Relaxed structures from a DFT study of interstitial Cl in BN (F-43m)

They can include metastable forms and reference structures, such as a clean host or a free molecule. Learned potentials proposed many of the starting structures, and made any amorphous part.

A periodic cell (B64ClN64, charge +1), relaxed in r2SCAN with forces of up to 0.29 eV/Å left:
129
Lattice="-7.2194 0 7.2194 0 7.2194 7.2194 -7.2194 7.2194 0" pbc="T T T"
B -3.622 1.789 1.834
B -1.803 3.606 1.843
B -3.613 5.415 1.823
B -7.215 9.015 1.824
N -2.714 2.697 2.718
N -4.517 4.51 2.706
N -6.313 6.316 2.684
N -8.12 8.111 2.706
B -5.414 1.803 3.612
B -3.613 3.607 3.612
B -5.407 5.418 3.591
B -1.805 5.415 3.613
B -10.826 7.215 3.612
B -7.212 7.221 3.591
B -3.616 7.207 3.591
B -9.023 9.016 3.611
B -5.421 9.012 3.591
B -7.215 10.823 3.612
N -4.516 2.704 4.509
N -6.313 4.513 4.488
N -2.708 4.51 4.506
N -8.116 6.314 4.488
N -4.512 6.313 4.495
N -9.925 8.112 4.509
N -6.316 8.115 4.494
N -8.12 9.92 4.505
B -3.609 1.8 5.41
B -5.412 3.615 5.403
B -1.803 3.606 5.405
B -3.611 5.413 5.402
B -7.137 5.491 5.395
B -9.014 7.216 5.402
B -5.412 7.216 5.404
B -1.814 7.214 5.401
B -3.685 8.943 5.392
B -7.216 9.017 5.401
B -5.416 10.815 5.401
N -6.329 2.728 6.307
Cl -8.997 3.631 6.292
N -4.513 4.514 6.306
N -9.899 6.299 6.307
N -2.712 6.316 6.305
N -6.27 6.359 6.31
N -11.732 8.115 6.306
N -8.114 8.115 6.306
N -4.554 8.075 6.308
N -9.927 9.922 6.304
N -6.314 9.916 6.304
N -8.12 11.729 6.304
N -7.839 4.788 6.482
B -5.418 1.798 7.209
B -3.612 3.605 7.202
B -5.389 5.428 7.222
B -1.803 5.415 7.201
B -10.83 7.21 7.208
B -7.201 7.239 7.223
B -3.624 7.196 7.221
B -9.024 9.017 7.201
B -5.433 9.006 7.22
B -7.215 10.826 7.201
B -7.097 3.653 7.304
B -8.975 5.532 7.304
B -1.852 8.912 7.288
B -3.716 10.776 7.288
N -11.727 6.309 8.108
N -4.509 6.314 8.123
N -13.539 8.121 8.109
N -9.927 8.11 8.099
N -6.314 8.12 8.123
N -11.738 9.921 8.1
N -8.118 9.92 8.1
N -9.929 11.73 8.1
N -6.308 11.729 8.099
N -8.119 13.54 8.1
N -8.108 2.694 8.178
N -9.935 4.521 8.178
N -6.258 4.527 8.173
N -8.101 6.37 8.174
N -2.724 8.068 8.167
N -4.561 9.906 8.166
B -3.611 5.412 9.006
B -12.633 7.215 9.005
B -9.024 7.224 9.029
B -5.412 7.216 9.032
B -10.845 9.003 8.982
B -7.216 9.02 9.006
B -12.625 10.824 9.028
B -9.024 10.825 8.976
B -5.42 10.827 9.026
B -7.203 12.645 8.983
B -9.022 14.427 9.027
B -7.203 5.425 9.058
N -8.113 4.516 9.939
N -9.927 6.319 9.925
N -6.308 6.321 9.941
N -11.735 8.113 9.903
N -8.122 8.101 9.896
N -4.518 8.112 9.94
N -13.529 9.92 9.926
N -9.944 9.905 9.863
N -6.301 9.925 9.898
N -11.748 11.725 9.897
N -8.105 11.744 9.866
N -9.924 13.546 9.899
B -9.043 8.958 10.725
B -10.891 10.805 10.725
B -7.164 10.846 10.73
B -9.003 12.683 10.73
B -7.22 7.216 10.832
B -12.633 12.628 10.832
N -8.079 9.87 11.517
N -9.981 11.767 11.518
N -8.122 6.318 11.729
N -9.932 8.112 11.702
N -6.324 8.127 11.733
N -11.737 9.915 11.703
N -13.531 11.726 11.728
N -11.722 13.523 11.733
B -9.046 10.802 11.925
B -7.218 5.411 12.629
B -7.231 9.031 12.627
B -10.818 12.617 12.628
B -12.632 14.435 12.631
N -8.145 8.131 13.524
N -11.717 11.702 13.524
N -13.533 13.534 13.525
N -10.191 9.658 13.677
B -7.217 7.221 14.428
B -12.627 12.631 14.427

A periodic cell (B140ClN140, charge -1), relaxed in r2SCAN with forces of up to 0.15 eV/Å left:
281
Lattice="0 -10.829 -7.2194 10.829 7.2194 0 7.2194 0 10.829" pbc="T T T"
N 2.715 -8.192 -6.385
N 0.899 -9.936 -6.327
N 9.927 -4.515 -6.324
B 1.795 -7.303 -5.497
B 3.63 -9.053 -5.435
B 5.462 -7.239 -5.43
B 7.236 -5.42 -5.423
B 9.026 -3.616 -5.423
B 10.819 -1.817 -5.428
N 2.873 -6.6 -4.793
N 2.711 -9.915 -4.509
N 4.585 -8.183 -4.529
N 0.884 -8.136 -4.526
N 6.348 -6.328 -4.518
N 4.593 -4.51 -4.52
N 8.129 -4.516 -4.515
N 6.342 -2.701 -4.515
N 9.918 -2.716 -4.52
B 3.694 -7.323 -3.662
B 1.8 -9.016 -3.62
B 7.238 -7.226 -3.607
Cl 2.656 -5.409 -3.602
B 5.462 -5.417 -3.605
B 9.03 -5.416 -3.61
B 7.231 -3.613 -3.606
B 10.827 -3.609 -3.615
B 5.463 -1.774 -3.597
B 9.004 -1.826 -3.613
B 10.748 -0.043 -3.619
B 3.714 -3.483 -3.509
B 1.071 -5.14 -3.336
N 2.703 -8.102 -2.731
N 6.343 -8.131 -2.701
N 4.59 -6.326 -2.696
N 8.134 -6.318 -2.702
N 6.349 -4.508 -2.694
N 9.93 -4.512 -2.706
N 8.121 -2.718 -2.702
N 11.726 -2.7 -2.711
N 4.619 -2.625 -2.675
N 6.35 -0.883 -2.702
N 9.878 -0.941 -2.711
N 8.111 0.898 -2.71
N 11.493 0.82 -2.645
N 2.981 -4.199 -2.391
B 1.49 -3.973 -2.171
B 3.607 -9.005 -1.81
B 5.448 -7.216 -1.798
B 7.238 -5.414 -1.792
B 10.831 -5.413 -1.805
B 5.469 -3.587 -1.771
B 9.029 -3.614 -1.8
B 12.629 -3.598 -1.81
B 7.231 -1.804 -1.793
B 10.817 -1.807 -1.808
B 5.438 0.01 -1.794
B 8.994 -0.018 -1.794
B 12.605 0.035 -1.826
B 7.223 1.807 -1.804
B 3.709 -5.315 -1.671
B 3.629 -1.785 -1.738
B 10.702 1.768 -1.736
N 4.514 -8.111 -0.906
N 8.134 -8.126 -0.898
N 2.707 -6.277 -0.912
N 6.346 -6.317 -0.883
N 9.934 -6.319 -0.899
N 8.138 -4.512 -0.888
N 11.731 -4.507 -0.904
N 6.351 -2.694 -0.875
N 9.928 -2.71 -0.895
N 13.528 -2.689 -0.91
N 0.907 -0.906 -0.909
N 4.561 -0.866 -0.883
N 8.119 -0.912 -0.888
N 11.722 -0.893 -0.906
N 6.339 0.908 -0.897
N 9.849 0.878 -0.853
N 8.112 2.71 -0.895
N 11.66 2.665 -0.889
N 9.918 4.513 -0.908
N 4.613 -4.482 -0.809
N 2.821 -2.583 -0.779
B 5.413 -9.018 -0.004
B 3.608 -7.202 -0.011
B 7.233 -7.222 0.007
B 5.461 -5.402 0.042
B 9.034 -5.419 0.008
B 12.631 -5.41 -0.004
B 7.24 -3.607 0.022
B 10.831 -3.609 0.004
B 14.427 -3.592 -0.008
B 3.623 -3.539 0.027
B 1.852 -1.805 -0.004
B 5.436 -1.79 0.025
B 9.03 -1.809 0.013
B 12.626 -1.791 -0.006
B 0.006 -0.012 -0.012
B 3.628 0 0.007
B 7.229 -0.001 0.015
B 10.814 -0.001 0.013
B 5.434 1.798 -0.003
B 8.999 1.802 0.028
B 12.62 1.83 -0.009
B 7.231 3.609 -0.004
B 10.833 3.615 -0.006
B 9.03 5.414 -0.008
N 6.318 -8.123 0.899
N 4.516 -6.312 0.903
N 8.135 -6.321 0.912
N 11.737 -6.32 0.9
N 2.703 -4.497 0.9
N 6.352 -4.508 0.937
N 9.934 -4.516 0.91
N 13.53 -4.503 0.895
N 8.138 -2.709 0.92
N 11.731 -2.704 0.903
N 15.335 -2.699 0.895
N 2.718 -0.863 0.937
N 6.34 -0.897 0.922
N 9.928 -0.91 0.918
N 13.531 -0.892 0.894
N 4.538 0.898 0.901
N 8.12 0.898 0.927
N 11.723 0.905 0.903
N 6.343 2.697 0.897
N 9.92 2.707 0.91
N 8.132 4.51 0.898
N 11.734 4.516 0.9
N 4.553 -2.683 0.95
B 7.22 -9.032 1.796
B 5.411 -7.221 1.798
B 9.031 -7.231 1.804
B 3.6 -5.402 1.79
B 7.233 -5.417 1.82
B 10.837 -5.42 1.806
B 5.429 -3.596 1.823
B 9.035 -3.616 1.82
B 12.634 -3.606 1.802
B 16.243 -3.607 1.795
B 3.619 -1.783 1.816
B 7.234 -1.805 1.822
B 10.832 -1.81 1.814
B 14.435 -1.799 1.795
B 1.812 0.009 1.807
B 5.432 -0.001 1.815
B 9.03 -0.006 1.821
B 12.627 0.006 1.799
B 7.233 1.798 1.817
B 10.828 1.808 1.807
B 9.033 3.609 1.806
B 12.632 3.619 1.793
B 10.837 5.413 1.794
N 6.315 -9.929 2.698
N 8.121 -8.134 2.695
N 6.311 -6.323 2.7
N 9.937 -6.33 2.705
N 4.499 -4.506 2.695
N 8.134 -4.519 2.722
N 11.74 -4.517 2.706
N 15.344 -4.509 2.696
N 6.33 -2.7 2.726
N 9.936 -2.719 2.723
N 13.536 -2.706 2.701
N 4.521 -0.887 2.721
N 8.136 -0.911 2.725
N 11.732 -0.906 2.709
N 15.336 -0.904 2.698
N 6.344 0.889 2.717
N 9.931 0.897 2.716
N 13.529 0.905 2.698
N 8.136 2.703 2.714
N 11.73 2.709 2.707
N 9.931 4.514 2.708
N 13.531 4.523 2.704
N 11.729 6.323 2.706
B 9.029 -9.064 3.575
B 10.85 -7.251 3.576
B 7.21 -7.23 3.596
B 5.388 -5.414 3.584
B 9.028 -5.432 3.616
B 12.673 -5.422 3.579
B 7.217 -3.614 3.615
B 10.837 -3.621 3.624
B 14.447 -3.611 3.598
B 5.415 -1.794 3.614
B 9.032 -1.817 3.626
B 12.634 -1.81 3.61
B 16.242 -1.81 3.598
B 3.612 0.013 3.613
B 7.235 -0.005 3.618
B 10.832 -0.008 3.616
B 14.429 -0.001 3.597
B 5.454 1.781 3.612
B 9.034 1.8 3.617
B 12.628 1.805 3.603
B 10.832 3.61 3.607
B 14.424 3.618 3.595
B 12.63 5.422 3.602
N 11.804 -6.344 4.446
N 8.108 -6.332 4.496
N 6.267 -4.515 4.471
N 9.933 -4.545 4.528
N 13.56 -4.515 4.497
N 4.49 -2.696 4.497
N 8.124 -2.714 4.525
N 11.74 -2.718 4.519
N 15.344 -2.71 4.501
N 6.319 -0.894 4.514
N 9.934 -0.915 4.525
N 13.535 -0.907 4.505
N 17.136 -0.91 4.5
N 4.515 0.913 4.515
N 8.135 0.896 4.52
N 11.732 0.898 4.512
N 15.323 0.899 4.494
N 9.933 2.706 4.516
N 13.527 2.71 4.503
N 11.73 4.517 4.51
N 13.529 6.329 4.509
B 10.917 -5.475 5.311
B 7.14 -5.422 5.367
B 5.375 -3.597 5.389
B 9.003 -3.636 5.447
B 12.669 -3.613 5.415
B 7.208 -1.795 5.415
B 10.837 -1.821 5.43
B 14.443 -1.808 5.407
B 5.411 0.011 5.415
B 9.03 -0.01 5.424
B 12.635 -0.006 5.411
B 16.219 -0.01 5.397
B 7.232 1.8 5.419
B 10.832 1.799 5.416
B 14.424 1.804 5.4
B 9.032 3.607 5.418
B 12.629 3.611 5.408
B 14.426 5.428 5.406
N 7.886 -4.449 6.231
N 6.234 -2.657 6.286
N 8.12 -0.905 6.319
N 11.745 -0.906 6.32
N 15.334 -0.909 6.307
N 6.317 0.906 6.316
N 9.935 0.894 6.32
N 13.535 0.9 6.31
N 17.094 0.887 6.294
N 11.734 2.704 6.315
N 15.316 2.71 6.298
N 13.528 4.519 6.309
N 15.318 6.341 6.31
N 9.935 -2.725 6.354
B 7.092 -3.537 7.175
B 9.019 -1.819 7.238
B 7.218 -0.001 7.219
B 10.835 -0.016 7.226
B 14.443 0.002 7.217
B 9.031 1.796 7.22
B 12.637 1.799 7.215
B 16.202 1.806 7.21
B 10.834 3.604 7.219
B 14.429 3.616 7.208
B 16.209 5.445 7.208
N 8.054 -2.692 8.073
N 6.305 -0.895 8.114
N 9.933 -0.912 8.128
N 8.124 0.897 8.116
N 11.743 0.895 8.118
N 9.936 2.699 8.121
N 13.54 2.706 8.113
N 17.052 2.718 8.122
N 15.323 4.527 8.112
B 7.223 -1.809 9.021
B 9.031 -0.021 9.017
B 10.84 1.787 9.015
B 12.645 3.604 9.012
B 16.213 3.621 9.025
B 14.44 5.422 9.011
N 9.936 0.88 9.908
N 11.75 2.691 9.909
N 13.556 4.511 9.905

A periodic cell (B140ClN140, charge +1), relaxed in r2SCAN:
281
Lattice="0 -10.829 -7.2194 10.829 7.2194 0 7.2194 0 10.829" pbc="T T T"
B 10.711 -3.661 -7.134
N 9.862 -4.53 -6.251
N 0.891 -9.91 -6.246
N 2.732 -8.046 -6.244
B 3.63 -8.998 -5.367
B 1.809 -7.182 -5.372
B 5.421 -7.206 -5.401
B 7.213 -5.41 -5.402
B 8.994 -3.609 -5.376
B 10.823 -1.796 -5.376
N 2.713 -9.913 -4.491
N 0.902 -8.105 -4.489
N 4.522 -8.103 -4.487
N 2.71 -6.292 -4.486
N 6.315 -6.308 -4.501
N 4.515 -4.504 -4.506
N 8.102 -4.506 -4.489
N 6.316 -2.703 -4.507
N 9.913 -2.703 -4.49
B 1.803 -9.013 -3.592
B 3.611 -7.204 -3.589
B 7.218 -7.21 -3.606
B 1.8 -5.406 -3.597
B 5.412 -5.407 -3.598
B 9.015 -5.407 -3.598
B 3.606 -3.614 -3.611
B 7.209 -3.605 -3.593
B 10.822 -3.605 -3.594
B 9.018 -1.801 -3.595
B 10.825 0.006 -3.596
N 2.707 -8.112 -2.696
N 6.316 -8.113 -2.706
N 4.512 -6.306 -2.693
N 8.117 -6.304 -2.708
N 2.701 -4.502 -2.699
N 6.306 -4.503 -2.693
N 9.922 -4.507 -2.699
N 4.499 -2.695 -2.703
N 8.113 -2.702 -2.696
N 11.73 -2.702 -2.699
N 6.312 -0.899 -2.705
N 9.922 -0.899 -2.697
N 8.117 0.899 -2.706
N 11.727 0.909 -2.697
B 3.607 -9.02 -1.802
B 5.414 -7.212 -1.797
B 9.028 -7.195 -1.825
B 3.605 -5.408 -1.795
B 7.215 -5.406 -1.798
B 10.831 -5.408 -1.804
B 1.789 -3.614 -1.805
B 5.406 -3.603 -1.795
B 9.02 -3.605 -1.798
B 12.634 -3.606 -1.803
B 3.596 -1.796 -1.802
B 7.214 -1.801 -1.796
B 10.827 -1.801 -1.798
B 5.417 0.008 -1.808
B 9.02 -0.001 -1.799
B 12.631 0.005 -1.796
B 7.213 1.799 -1.805
B 10.82 1.801 -1.8
N 4.512 -8.118 -0.899
N 8.125 -8.09 -0.941
N 2.705 -6.313 -0.896
N 6.315 -6.311 -0.897
N 9.931 -6.308 -0.908
N 4.504 -4.504 -0.895
N 8.118 -4.508 -0.897
N 11.734 -4.507 -0.904
N 2.678 -2.695 -0.898
N 6.307 -2.7 -0.896
N 9.924 -2.705 -0.899
N 13.538 -2.704 -0.902
N 4.497 -0.874 -0.897
N 8.116 -0.901 -0.896
N 11.731 -0.9 -0.898
N 6.311 0.905 -0.897
N 9.92 0.901 -0.896
N 8.101 2.689 -0.899
N 11.72 2.706 -0.896
N 9.86 4.448 -0.902
N 0.628 -1.174 -0.744
B 5.408 -9.025 -0.007
B 3.61 -7.218 0.003
B 7.223 -7.21 -0.005
B 5.412 -5.411 0.005
B 9.027 -5.409 -0.002
B 12.638 -5.408 -0.007
B 3.605 -3.608 0.011
B 7.216 -3.608 0.004
B 10.831 -3.607 -0.001
B 14.437 -3.61 -0.006
B 5.41 -1.804 0.011
B 9.023 -1.805 0.003
B 12.634 -1.804 0.001
B 7.217 -0.002 0.007
B 10.827 -0.002 0.003
B 5.45 1.832 0.019
B 9.012 1.793 0.006
B 12.63 1.803 0.006
B 7.22 3.612 0.007
B 10.799 3.574 0.016
B 8.991 5.392 0.015
B 1.748 -1.923 0.087
B 3.736 0.054 0.101
N 6.33 -8.132 0.901
N 4.517 -6.32 0.904
N 8.127 -6.319 0.9
N 11.742 -6.308 0.896
N 2.704 -4.515 0.91
N 6.316 -4.514 0.904
N 9.929 -4.512 0.9
N 13.541 -4.509 0.898
N 4.505 -2.705 0.909
N 8.12 -2.709 0.903
N 11.734 -2.707 0.901
N 15.346 -2.71 0.898
N 6.315 -0.902 0.912
N 9.925 -0.904 0.904
N 13.54 -0.904 0.902
N 8.116 0.898 0.911
N 11.73 0.9 0.906
N 6.33 2.72 0.918
N 9.911 2.69 0.915
N 8.11 4.506 0.917
N 2.718 -0.912 0.973
N 4.581 0.927 0.977
N 11.707 4.448 0.969
B 7.23 -9.034 1.802
B 5.421 -7.223 1.803
B 9.038 -7.213 1.797
B 3.614 -5.42 1.806
B 7.222 -5.417 1.803
B 10.837 -5.409 1.798
B 5.413 -3.614 1.806
B 9.025 -3.613 1.801
B 12.639 -3.608 1.799
B 16.241 -3.618 1.796
B 3.612 -1.812 1.841
B 7.219 -1.811 1.805
B 10.831 -1.807 1.801
B 14.443 -1.807 1.801
B 5.446 0.004 1.846
B 9.023 -0.007 1.806
B 12.638 -0.003 1.803
B 7.226 1.807 1.817
B 10.826 1.793 1.812
B 9.018 3.605 1.817
B 12.629 3.578 1.841
B 10.808 5.398 1.847
B 1.803 0.003 1.854
N 6.331 -9.952 2.706
N 8.152 -8.133 2.708
N 6.325 -6.326 2.705
N 9.938 -6.317 2.705
N 4.514 -4.518 2.707
N 8.123 -4.519 2.701
N 11.739 -4.511 2.703
N 15.347 -4.513 2.708
N 6.314 -2.714 2.704
N 9.929 -2.712 2.701
N 13.543 -2.709 2.703
N 4.521 -0.904 2.724
N 8.121 -0.909 2.707
N 11.735 -0.906 2.702
N 15.354 -0.91 2.702
N 6.335 0.906 2.731
N 9.925 0.896 2.709
N 13.543 0.897 2.704
N 8.121 2.709 2.717
N 11.73 2.687 2.724
N 9.915 4.506 2.728
N 13.535 4.498 2.725
N 11.721 6.311 2.729
B 7.222 -7.222 3.615
B 10.86 -7.179 3.625
B 5.417 -5.421 3.606
B 9.027 -5.42 3.603
B 12.647 -5.4 3.611
B 7.216 -3.621 3.598
B 10.833 -3.614 3.599
B 14.442 -3.606 3.611
B 5.412 -1.813 3.609
B 9.024 -1.816 3.596
B 12.642 -1.807 3.6
B 16.248 -1.805 3.615
B 3.608 0.002 3.618
B 7.225 -0.004 3.611
B 10.835 -0.005 3.599
B 14.45 -0.004 3.602
B 5.419 1.812 3.621
B 9.028 1.806 3.605
B 12.642 1.795 3.61
B 10.83 3.607 3.616
B 14.44 3.601 3.615
B 12.632 5.409 3.621
B 9.078 -8.892 3.709
N 8.124 -6.318 4.515
N 11.748 -6.295 4.524
N 6.315 -4.52 4.506
N 9.93 -4.523 4.499
N 13.541 -4.504 4.517
N 4.511 -2.714 4.511
N 8.118 -2.723 4.494
N 11.738 -2.712 4.501
N 15.343 -2.707 4.517
N 6.311 -0.91 4.501
N 9.931 -0.911 4.498
N 13.55 -0.905 4.498
N 17.151 -0.906 4.516
N 4.505 0.907 4.508
N 8.124 0.903 4.507
N 11.742 0.897 4.501
N 15.346 0.898 4.508
N 9.929 2.713 4.505
N 13.541 2.7 4.512
N 11.731 4.511 4.516
N 13.534 6.317 4.514
B 7.214 -5.42 5.411
B 10.833 -5.404 5.423
B 5.409 -3.62 5.407
B 9.02 -3.638 5.386
B 12.637 -3.604 5.417
B 7.202 -1.829 5.379
B 10.838 -1.817 5.387
B 14.441 -1.802 5.414
B 5.391 -0.005 5.389
B 9.028 -0.005 5.373
B 12.66 -0.001 5.389
B 16.243 -0.002 5.416
B 7.213 1.813 5.393
B 10.849 1.818 5.382
B 14.445 1.801 5.41
B 12.64 3.611 5.409
B 14.435 5.411 5.409
N 8.116 -4.52 6.31
N 6.309 -2.719 6.304
N 9.923 -2.744 6.272
N 8.103 -0.926 6.261
N 11.763 -0.903 6.276
N 15.34 -0.903 6.32
N 6.284 0.9 6.273
N 9.947 0.917 6.265
N 13.544 0.902 6.31
N 17.143 0.898 6.317
N 11.739 2.711 6.306
N 15.341 2.702 6.312
N 13.537 4.512 6.311
N 15.334 6.313 6.307
B 9.002 -1.88 7.111
B 7.148 -0.023 7.11
B 10.895 0.018 7.117
B 9.047 1.869 7.116
B 7.204 -3.629 7.205
B 12.639 -1.801 7.216
B 14.441 0 7.219
B 12.649 1.814 7.205
B 16.239 1.797 7.216
B 10.843 3.626 7.204
B 14.439 3.608 7.21
B 16.227 5.401 7.202
N 9.97 -0.961 7.907
N 8.067 0.947 7.904
N 8.109 -2.721 8.101
N 6.305 -0.913 8.098
N 11.739 0.909 8.104
N 9.937 2.715 8.103
N 13.542 2.712 8.116
N 17.135 2.696 8.119
N 15.335 4.505 8.114
B 9.008 -0.017 8.311
B 7.129 -1.894 9.011
B 10.921 1.896 9.015
B 12.669 3.644 9.023
B 16.209 3.576 9.024
B 14.446 5.421 9.02
Cl 9.044 0.022 9.903
N 11.799 2.775 9.929
N 13.557 4.533 9.927
N 10.212 1.19 10.107
